Relaxed structures: FePtNi2

In FePtNi2, one Ni atom in 16 was replaced by Al or Pd. All runs used one cell of 32 atoms, in which the atoms and the lattice relaxed.

Al substituting for Ni in FePtNi2 (P4/mmm), 1 in 16, spin-polarized, relaxed in PBEsol:
{"group": "Immm", "cell": {"a": 7.245, "b": 7.329, "c": 14.519}, "sites": [["Al", "2a", 0, 0, 0], ["Fe", "8l", 0, 0.2506, 0.3756], ["Fe", "8l", 0, 0.2566, 0.1292], ["Ni", "2b", 0, 0.5, 0.5], ["Ni", "2c", 0, 0, 0.5], ["Ni", "2d", 0, 0.5, 0], ["Ni", "4i", 0, 0, 0.2501], ["Ni", "4j", 0, 0.5, 0.2499], ["Ni", "8k", 0.25, 0.25, 0.25], ["Ni", "8n", 0.249, 0.2533, 0], ["Pt", "8m", 0.2477, 0, 0.1249], ["Pt", "8m", 0.2485, 0, 0.3747]]}

Pd substituting for Ni in FePtNi2 (P4/mmm), 1 in 16, spin-polarized, relaxed in PBEsol:
{"group": "Immm", "cell": {"a": 7.268, "b": 7.315, "c": 14.576}, "sites": [["Fe", "8m", 0.2479, 0.5, 0.3723], ["Fe", "8m", 0.2486, 0, 0.3749], ["Ni", "2b", 0, 0.5, 0.5], ["Ni", "2c", 0, 0, 0.5], ["Ni", "2d", 0, 0.5, 0], ["Ni", "4i", 0, 0, 0.2497], ["Ni", "4j", 0, 0.5, 0.2517], ["Ni", "8k", 0.25, 0.25, 0.25], ["Ni", "8n", 0.2487, 0.2442, 0.5], ["Pd", "2a", 0, 0, 0], ["Pt", "8l", 0, 0.2498, 0.3752], ["Pt", "8l", 0, 0.2557, 0.1275]]}
